Relaxed structures: LiSc2TaO6

One point defect at a time was put into LiSc2TaO6: O vacancy (4-fold site); Sc vacancy (site 2 of 2). The perfect cell has 70 atoms. Its lattice was held, and the atoms relaxed.

LiSc2TaO6 (R3), relaxed in PBEsol:
{"group": "R3", "cell": {"a": 5.263, "c": 14.253}, "sites": [["Li", "3a", 0, 0, 0.0013], ["O", "9b", 0.0048, 0.3538, 0.798], ["O", "9b", 0.0527, 0.6802, 0.2898], ["Sc", "3a", 0, 0, 0.23], ["Sc", "3a", 0, 0, 0.7288], ["Ta", "3a", 0, 0, 0.5248]]}

LiSc2TaO6 (R3), relaxed in r2SCAN:
{"group": "R3", "cell": {"a": 5.278, "c": 14.336}, "sites": [["Li", "3a", 0, 0, 0.9993], ["O", "9b", 0.0028, 0.3523, 0.7987], ["O", "9b", 0.0525, 0.6796, 0.2898], ["Sc", "3a", 0, 0, 0.2299], ["Sc", "3a", 0, 0, 0.7288], ["Ta", "3a", 0, 0, 0.5251]]}

LiSc2TaO6 (R3), relaxed in r2SCAN+D3(BJ)-ATM:
{"group": "R3", "cell": {"a": 5.266, "c": 14.267}, "sites": [["Li", "3a", 0, 0, 0.9984], ["O", "9b", 0.0113, 0.7178, 0.377], ["O", "9b", 0.0209, 0.3374, 0.5354], ["Sc", "3a", 0, 0, 0.271], ["Sc", "3a", 0, 0, 0.7698], ["Ta", "3a", 0, 0, 0.4752]]}

A neutral O vacancy (4-fold site) in LiSc2TaO6 (R3), 70-atom cell, relaxed in HSE06:
69
Lattice="7.9139 1.523 4.8018 5.276 -6.0922 -4.8018 2.638 7.6152 -4.8018" pbc="T T T"
Li 7.915 1.515 -9.455
O 7.014 -0.08 -6.696
O 9.758 1.52 -6.711
O 6.97 3.132 -6.711
Sc 7.943 1.568 -5.653
Li 7.797 -1.773 -4.953
Li 5.287 3.049 -4.697
Li 10.539 3.034 -4.626
O 6.081 -4.333 -4.173
O 9.034 -3.141 -4.199
O 5.95 -1.726 -4.206
O 6.445 1.416 -4.165
O 11.684 1.461 -4.162
O 3.341 2.874 -4.172
O 8.613 2.896 -4.203
O 13.893 2.871 -4.155
O 6.085 4.825 -4.178
O 11.365 4.815 -4.173
O 3.764 6.033 -4.176
Sc 7.906 -4.576 -3.29
Sc 5.281 -0.024 -3.321
Sc 10.571 0.022 -3.267
Sc 2.648 4.581 -3.312
Sc 7.92 4.551 -3.31
Sc 13.175 4.573 -3.284
Ta 5.267 -3.054 -2.778
Ta 10.539 -3.041 -2.809
Ta 2.654 1.535 -2.767
Ta 13.215 1.529 -2.754
Ta 5.289 6.092 -2.768
Ta 10.538 6.108 -2.777
Ta 7.902 1.502 -2.737
O 12.265 -3.111 -1.953
O 7.027 0.008 -1.968
O 7.108 3.129 -1.961
O 9.635 -4.496 -1.939
O 6.991 -3.122 -1.933
O 4.472 -1.514 -1.943
O 9.758 -1.516 -1.941
O 1.728 0.077 -1.928
O 12.267 0.071 -1.922
O 9.639 1.446 -1.926
O 4.388 1.458 -1.945
O 12.393 3.05 -1.908
O 1.863 3.063 -1.88
O 4.341 4.643 -1.921
O 9.636 4.642 -1.922
O 12.267 6.037 -1.929
O 7.004 6.053 -1.921
O 9.745 7.635 -1.924
Sc 7.927 -1.55 -0.897
Sc 2.638 -1.52 -0.892
Sc 13.15 -1.547 -0.899
Sc 10.549 3.05 -0.891
Sc 5.305 3.061 -0.923
Sc 7.907 7.635 -0.88
Li 10.544 0.004 0.141
Li 7.908 4.588 0.073
Li 5.274 0.007 0.153
O 6.408 -1.577 0.623
O 11.663 -1.605 0.618
O 3.331 -0.176 0.629
O 8.611 -0.172 0.622
O 6.114 1.789 0.595
O 11.369 1.777 0.625
O 9.048 3 0.637
O 5.938 4.419 0.602
O 8.734 6.349 0.636
Sc 7.923 1.535 1.5

A neutral O vacancy (4-fold site) in LiSc2TaO6 (R3), 70-atom cell, relaxed in PBEsol:
69
Lattice="7.8942 1.5192 4.7509 5.2628 -6.0769 -4.7509 2.6314 7.5962 -4.7509" pbc="T T T"
O 7.007 -0.105 -6.586
O 9.756 1.532 -6.601
O 6.926 3.129 -6.595
Sc 7.928 1.562 -5.6
Li 7.786 -1.727 -4.96
Li 5.268 3.043 -4.802
Li 10.516 3.024 -4.72
Li 2.633 7.587 -4.749
O 5.947 -1.721 -4.151
O 8.603 2.88 -4.159
O 6.06 -4.331 -4.123
O 9.005 -3.118 -4.146
O 6.432 1.406 -4.114
O 11.651 1.467 -4.113
O 3.342 2.864 -4.13
O 13.87 2.865 -4.106
O 6.067 4.802 -4.13
O 11.33 4.793 -4.125
O 3.752 6.028 -4.129
Sc 7.886 -4.563 -3.264
Sc 5.26 -0.029 -3.29
Sc 7.906 4.535 -3.289
Sc 2.644 4.569 -3.289
Sc 13.14 4.56 -3.261
Sc 10.547 0.025 -3.236
Ta 10.517 -3.034 -2.758
Ta 5.25 -3.05 -2.728
Ta 2.644 1.53 -2.726
Ta 7.863 1.506 -2.682
Ta 13.188 1.525 -2.705
Ta 5.281 6.076 -2.722
Ta 10.51 6.093 -2.729
O 9.587 -4.476 -1.878
O 6.978 -3.139 -1.874
O 12.244 -3.129 -1.894
O 4.478 -1.492 -1.883
O 9.755 -1.494 -1.881
O 6.981 0.013 -1.906
O 1.698 0.082 -1.874
O 12.21 0.082 -1.862
O 4.379 1.432 -1.889
O 9.612 1.418 -1.876
O 7.111 3.141 -1.899
O 4.307 4.638 -1.869
O 9.586 4.635 -1.867
O 6.997 6.016 -1.865
O 12.241 5.994 -1.87
O 9.742 7.634 -1.864
O 1.864 3.067 -1.84
O 12.383 3.06 -1.85
Sc 2.629 -1.517 -0.884
Sc 7.909 -1.548 -0.888
Sc 13.125 -1.54 -0.888
Sc 10.519 3.037 -0.888
Sc 5.281 3.057 -0.909
Sc 7.888 7.615 -0.869
Li 7.89 4.577 -0.06
Li 5.259 0.005 0.01
Li 10.517 0.001 0.002
O 6.387 -1.563 0.622
O 11.631 -1.593 0.617
O 3.333 -0.175 0.625
O 8.6 -0.174 0.619
O 6.092 1.778 0.592
O 11.334 1.76 0.619
O 9.019 2.996 0.627
O 5.931 4.409 0.6
O 8.708 6.325 0.635
Sc 7.904 1.529 1.472

A neutral O vacancy (4-fold site) in LiSc2TaO6 (R3), 70-atom cell, relaxed in r2SCAN:
69
Lattice="7.9173 1.5237 4.7786 5.2782 -6.0947 -4.7786 2.6391 7.6184 -4.7786" pbc="T T T"
Li 7.918 1.514 -9.527
O 7.019 -0.098 -6.637
O 9.782 1.526 -6.648
O 6.955 3.142 -6.646
Sc 7.951 1.566 -5.627
Li 7.806 -1.757 -4.982
Li 5.286 3.052 -4.801
Li 10.548 3.038 -4.722
O 9.031 -3.127 -4.169
O 5.968 -1.728 -4.175
O 3.354 2.872 -4.15
O 8.632 2.893 -4.179
O 6.082 4.816 -4.152
O 3.762 6.048 -4.151
O 6.075 -4.345 -4.146
O 6.449 1.418 -4.136
O 11.684 1.475 -4.137
O 13.911 2.872 -4.13
O 11.361 4.807 -4.147
Sc 7.909 -4.578 -3.281
Sc 5.278 -0.028 -3.309
Sc 10.573 0.028 -3.259
Sc 2.65 4.583 -3.307
Sc 7.927 4.55 -3.306
Sc 13.18 4.574 -3.279
Ta 10.545 -3.041 -2.779
Ta 5.267 -3.059 -2.748
Ta 2.653 1.534 -2.744
Ta 7.896 1.505 -2.705
Ta 13.224 1.529 -2.726
Ta 5.295 6.093 -2.742
Ta 10.541 6.112 -2.747
O 9.623 -4.487 -1.9
O 6.992 -3.142 -1.894
O 12.271 -3.131 -1.913
O 4.489 -1.507 -1.904
O 9.777 -1.507 -1.903
O 7.011 0.016 -1.926
O 1.712 0.086 -1.893
O 12.256 0.084 -1.883
O 4.386 1.441 -1.908
O 9.638 1.426 -1.888
O 1.87 3.069 -1.856
O 7.13 3.141 -1.918
O 12.417 3.061 -1.871
O 4.328 4.655 -1.886
O 9.623 4.653 -1.885
O 7.009 6.037 -1.885
O 12.271 6.019 -1.89
O 9.768 7.648 -1.883
Sc 7.93 -1.553 -0.89
Sc 2.638 -1.521 -0.889
Sc 13.16 -1.545 -0.894
Sc 10.552 3.048 -0.891
Sc 5.302 3.065 -0.915
Sc 7.91 7.638 -0.875
Li 5.275 0.005 0.034
Li 10.547 0.004 0.025
Li 7.912 4.589 -0.038
O 6.406 -1.565 0.628
O 11.665 -1.594 0.621
O 3.345 -0.178 0.631
O 8.627 -0.175 0.626
O 6.107 1.781 0.598
O 11.366 1.766 0.626
O 9.046 3.008 0.635
O 5.949 4.42 0.605
O 8.73 6.343 0.639
Sc 7.926 1.535 1.484

A neutral O vacancy (4-fold site) in LiSc2TaO6 (R3), 70-atom cell, relaxed in r2SCAN+D3(BJ)-ATM:
69
Lattice="7.8987 1.5201 4.7556 5.2658 -6.0805 -4.7556 2.6329 7.6006 -4.7556" pbc="T T T"
O 7.005 -0.108 -6.593
O 9.767 1.529 -6.606
O 6.933 3.135 -6.603
Sc 7.934 1.558 -5.6
Li 7.788 -1.738 -4.975
Li 5.277 3.04 -4.802
Li 2.634 7.591 -4.755
Li 10.523 3.032 -4.73
O 5.961 -1.726 -4.154
O 8.619 2.883 -4.156
O 6.056 -4.341 -4.125
O 9.007 -3.11 -4.15
O 6.429 1.422 -4.116
O 11.655 1.48 -4.116
O 3.355 2.862 -4.13
O 13.888 2.863 -4.108
O 6.063 4.798 -4.132
O 11.33 4.789 -4.126
O 3.751 6.041 -4.131
Sc 7.891 -4.566 -3.271
Sc 5.265 -0.028 -3.297
Sc 10.546 0.03 -3.252
Sc 7.908 4.541 -3.293
Sc 2.645 4.57 -3.296
Sc 13.149 4.562 -3.266
Ta 10.521 -3.032 -2.762
Ta 5.254 -3.053 -2.729
Ta 2.646 1.529 -2.727
Ta 7.877 1.502 -2.687
Ta 13.195 1.525 -2.708
Ta 5.283 6.079 -2.726
Ta 10.516 6.097 -2.73
O 9.594 -4.473 -1.882
O 6.978 -3.143 -1.876
O 12.244 -3.132 -1.896
O 4.485 -1.499 -1.884
O 9.759 -1.496 -1.886
O 6.986 0.017 -1.909
O 1.699 0.087 -1.874
O 12.218 0.086 -1.865
O 4.377 1.429 -1.888
O 9.617 1.415 -1.871
O 7.117 3.138 -1.902
O 12.395 3.058 -1.851
O 4.31 4.647 -1.868
O 9.593 4.645 -1.866
O 6.995 6.016 -1.867
O 12.244 5.996 -1.871
O 9.751 7.635 -1.866
O 1.869 3.066 -1.842
Sc 2.631 -1.519 -0.888
Sc 7.912 -1.549 -0.888
Sc 13.13 -1.54 -0.891
Sc 10.527 3.041 -0.889
Sc 5.287 3.057 -0.914
Sc 7.892 7.621 -0.873
Li 7.894 4.578 -0.059
Li 5.262 0.005 0.005
Li 10.522 0.003 -0.006
O 6.388 -1.556 0.625
O 11.635 -1.584 0.62
O 3.344 -0.178 0.627
O 8.614 -0.176 0.622
O 6.087 1.771 0.595
O 11.333 1.755 0.624
O 9.022 3.007 0.631
O 5.946 4.409 0.603
O 8.705 6.322 0.637
Sc 7.907 1.531 1.472

A neutral Sc vacancy (site 2 of 2) in LiSc2TaO6 (R3), 70-atom cell, spin-polarized, relaxed in HSE06:
69
Lattice="7.9139 1.523 4.8018 5.276 -6.0922 -4.8018 2.638 7.6152 -4.8018" pbc="T T T"
Li 7.9 1.516 -9.332
O 6.954 -0.311 -6.682
O 9.986 1.625 -6.691
O 6.784 3.262 -6.642
Li 8.178 -0.956 -5.357
Li 10.499 2.737 -5.09
Li 5.47 3.103 -5.034
O 9.076 -3.131 -4.179
O 5.743 -1.675 -4.206
O 11.705 1.422 -4.188
O 3.305 2.849 -4.176
O 6.079 4.84 -4.189
O 11.38 4.829 -4.173
O 6.033 -4.311 -4.123
O 8.756 0.206 -4.057
O 13.912 2.865 -4.124
O 3.75 6.066 -4.132
O 6.353 1.649 -4.003
O 8.861 2.918 -4.031
Sc 7.911 -4.553 -3.326
Sc 10.643 -0.028 -3.299
Sc 13.149 4.543 -3.272
Sc 2.646 4.56 -3.328
Sc 7.822 4.61 -3.251
Sc 5.173 0.033 -3.09
Ta 10.526 -3.06 -2.798
Ta 8.017 1.365 -2.785
Ta 2.573 1.517 -2.787
Ta 10.517 6.067 -2.781
Ta 5.215 -3.141 -2.672
Ta 13.263 1.502 -2.735
Ta 5.236 6.176 -2.739
O 7.017 2.949 -2.073
O 9.641 -4.49 -1.902
O 6.985 -3.108 -1.933
O 12.272 -3.138 -1.941
O 4.475 -1.508 -1.886
O 9.786 -1.534 -1.904
O 1.694 0.048 -1.929
O 6.99 0.012 -1.912
O 12.268 0.029 -1.943
O 4.3 1.452 -1.886
O 9.673 1.458 -1.87
O 1.802 3.02 -1.916
O 12.421 3.048 -1.902
O 9.597 4.59 -1.936
O 4.319 4.681 -1.876
O 7.004 5.998 -1.927
O 12.216 6.006 -1.887
O 9.718 7.596 -1.943
Sc 7.933 -1.584 -0.88
Sc 13.161 -1.597 -0.947
Sc 2.622 -1.532 -0.87
Sc 5.272 3.049 -0.912
Sc 10.602 3.073 -0.892
Sc 7.902 7.597 -0.872
Li 10.533 0.047 0.073
Li 5.271 -0.022 0.187
Li 7.942 4.576 0.165
O 6.378 -1.624 0.625
O 11.715 -1.481 0.626
O 3.323 -0.167 0.602
O 8.592 -0.198 0.625
O 6.099 1.755 0.603
O 9.025 2.949 0.616
O 6.007 4.375 0.598
O 8.747 6.335 0.597
O 11.388 1.768 0.652
Sc 7.888 1.488 1.506

A neutral Sc vacancy (site 2 of 2) in LiSc2TaO6 (R3), 70-atom cell, spin-polarized, relaxed in PBEsol (doubtful):
69
Lattice="7.8942 1.5192 4.7509 5.2628 -6.0769 -4.7509 2.6314 7.5962 -4.7509" pbc="T T T"
Li 7.886 1.536 -9.433
O 6.933 -0.327 -6.572
O 9.986 1.622 -6.572
O 6.764 3.306 -6.56
Li 7.848 -1.287 -5.04
Li 10.438 2.869 -5.016
Li 5.427 3.051 -5.006
O 6.066 4.826 -4.154
O 6.045 -4.312 -4.088
O 9.034 -3.095 -4.119
O 5.923 -1.664 -4.134
O 11.665 1.446 -4.146
O 3.305 2.843 -4.129
O 13.883 2.855 -4.086
O 11.327 4.81 -4.127
O 3.739 6.055 -4.086
O 8.724 0.112 -4.046
O 6.312 1.692 -3.911
O 8.818 2.891 -3.942
Sc 7.892 -4.548 -3.265
Sc 10.616 -0.021 -3.285
Sc 2.636 4.554 -3.263
Sc 7.827 4.576 -3.255
Sc 13.149 4.565 -3.255
Sc 5.234 -0.021 -3.194
Ta 7.986 1.361 -2.863
Ta 5.221 -3.084 -2.686
Ta 10.543 -3.033 -2.724
Ta 2.61 1.503 -2.736
Ta 13.235 1.528 -2.688
Ta 5.217 6.148 -2.687
Ta 10.483 6.068 -2.736
O 7 2.969 -1.992
O 9.619 -4.459 -1.851
O 6.976 -3.143 -1.858
O 12.276 -3.118 -1.884
O 4.477 -1.46 -1.871
O 9.775 -1.497 -1.858
O 1.67 0.043 -1.892
O 6.968 0.036 -1.865
O 12.198 0.067 -1.886
O 9.646 1.451 -1.87
O 1.845 3.018 -1.857
O 4.305 4.642 -1.859
O 9.542 4.605 -1.874
O 6.995 5.95 -1.879
O 9.706 7.612 -1.891
O 4.312 1.398 -1.834
O 12.405 3.067 -1.841
O 12.18 5.991 -1.844
Sc 7.895 -1.555 -0.9
Sc 2.626 -1.531 -0.879
Sc 13.16 -1.486 -0.874
Sc 5.216 3.039 -0.9
Sc 10.562 3.051 -0.893
Sc 7.864 7.579 -0.876
Li 5.254 -0.016 -0.044
Li 10.533 -0.006 -0.041
Li 7.934 4.576 0.037
O 6.354 -1.599 0.609
O 11.636 -1.568 0.601
O 3.33 -0.174 0.597
O 8.58 -0.196 0.613
O 6.066 1.756 0.607
O 11.351 1.752 0.615
O 9.003 2.951 0.597
O 6.008 4.363 0.593
O 8.709 6.314 0.597
Sc 7.884 1.506 1.48

A neutral Sc vacancy (site 2 of 2) in LiSc2TaO6 (R3), 70-atom cell, spin-polarized, relaxed in r2SCAN:
69
Lattice="7.9173 1.5237 4.7786 5.2782 -6.0947 -4.7786 2.6391 7.6184 -4.7786" pbc="T T T"
Li 7.908 1.522 -9.416
O 6.96 -0.327 -6.607
O 9.997 1.633 -6.633
O 6.792 3.277 -6.592
Li 8.138 -1.173 -5.246
Li 10.53 2.842 -5.06
Li 5.426 3.088 -4.988
O 9.056 -3.088 -4.156
O 5.762 -1.683 -4.178
O 11.709 1.452 -4.165
O 3.318 2.85 -4.152
O 6.069 4.833 -4.169
O 6.036 -4.316 -4.103
O 8.765 0.149 -4.072
O 13.933 2.873 -4.097
O 11.375 4.813 -4.147
O 3.747 6.081 -4.106
O 6.346 1.681 -3.951
O 8.867 2.91 -4.012
Sc 7.917 -4.558 -3.314
Sc 10.667 -0.016 -3.308
Sc 2.654 4.566 -3.307
Sc 7.822 4.607 -3.266
Sc 13.161 4.552 -3.249
Sc 5.189 0.037 -3.116
Ta 10.537 -3.047 -2.772
Ta 8.019 1.339 -2.843
Ta 2.575 1.512 -2.764
Ta 10.513 6.073 -2.755
Ta 13.287 1.515 -2.703
Ta 5.23 6.18 -2.703
Ta 5.235 -3.132 -2.647
O 7.025 2.948 -2.05
O 9.636 -4.472 -1.878
O 6.999 -3.124 -1.894
O 12.276 -3.147 -1.905
O 4.494 -1.494 -1.858
O 9.812 -1.511 -1.872
O 6.995 0.006 -1.907
O 12.263 0.048 -1.914
O 1.673 0.055 -1.899
O 4.295 1.424 -1.851
O 9.67 1.459 -1.881
O 1.828 3.028 -1.878
O 12.439 3.065 -1.868
O 9.576 4.602 -1.903
O 4.319 4.669 -1.858
O 7.007 5.982 -1.896
O 12.215 6.003 -1.862
O 9.731 7.611 -1.911
Sc 7.944 -1.57 -0.88
Sc 13.176 -1.579 -0.94
Sc 2.629 -1.537 -0.867
Sc 5.262 3.041 -0.912
Sc 10.597 3.069 -0.898
Sc 7.891 7.608 -0.87
Li 10.541 0.041 -0.023
Li 5.264 -0.028 0.079
Li 7.959 4.596 0.06
O 6.377 -1.613 0.618
O 11.707 -1.476 0.622
O 3.336 -0.168 0.606
O 8.605 -0.198 0.623
O 6.081 1.749 0.604
O 11.379 1.76 0.638
O 9.02 2.962 0.61
O 6.031 4.374 0.591
O 8.748 6.339 0.604
Sc 7.887 1.493 1.484

A neutral Sc vacancy (site 2 of 2) in LiSc2TaO6 (R3), 70-atom cell, spin-polarized, relaxed in r2SCAN+D3(BJ)-ATM:
69
Lattice="7.8987 1.5201 4.7556 5.2658 -6.0805 -4.7556 2.6329 7.6006 -4.7556" pbc="T T T"
Li 7.889 1.519 -9.411
O 6.946 -0.329 -6.559
O 9.971 1.635 -6.591
O 6.777 3.265 -6.55
Li 8.112 -1.223 -5.2
Li 10.521 2.866 -5.037
Li 5.387 3.079 -4.967
O 5.754 -1.687 -4.157
O 6.02 -4.311 -4.082
O 9.029 -3.067 -4.136
O 8.743 0.138 -4.065
O 11.68 1.463 -4.143
O 3.319 2.843 -4.131
O 13.908 2.868 -4.076
O 6.045 4.815 -4.148
O 11.343 4.794 -4.126
O 3.734 6.074 -4.085
O 8.851 2.904 -4.004
O 6.324 1.68 -3.942
Sc 7.901 -4.548 -3.301
Sc 10.645 -0.012 -3.302
Sc 2.648 4.556 -3.289
Sc 7.8 4.596 -3.258
Sc 13.132 4.542 -3.232
Sc 5.178 0.029 -3.114
Ta 10.515 -3.036 -2.756
Ta 8 1.335 -2.845
Ta 2.572 1.507 -2.747
Ta 13.261 1.515 -2.682
Ta 10.485 6.059 -2.737
Ta 5.213 6.168 -2.682
Ta 5.229 -3.13 -2.625
O 7.013 2.943 -2.041
O 9.607 -4.456 -1.862
O 6.99 -3.123 -1.874
O 12.249 -3.147 -1.885
O 9.798 -1.498 -1.855
O 6.975 0.008 -1.899
O 1.661 0.058 -1.879
O 12.227 0.053 -1.897
O 9.647 1.451 -1.876
O 1.834 3.025 -1.857
O 9.542 4.594 -1.885
O 6.99 5.962 -1.877
O 9.714 7.599 -1.892
O 4.49 -1.49 -1.839
O 4.288 1.409 -1.834
O 12.414 3.065 -1.849
O 4.306 4.654 -1.844
O 12.185 5.983 -1.845
Sc 7.929 -1.56 -0.879
Sc 13.149 -1.571 -0.937
Sc 2.622 -1.535 -0.864
Sc 5.254 3.031 -0.913
Sc 10.567 3.06 -0.897
Sc 7.87 7.593 -0.866
Li 10.518 0.04 -0.056
Li 5.249 -0.029 0.048
Li 7.945 4.59 0.027
O 6.36 -1.601 0.614
O 11.679 -1.462 0.622
O 3.336 -0.171 0.607
O 8.593 -0.198 0.621
O 6.06 1.74 0.601
O 11.344 1.75 0.633
O 8.995 2.964 0.607
O 6.028 4.361 0.587
O 8.724 6.322 0.605
Sc 7.868 1.49 1.473
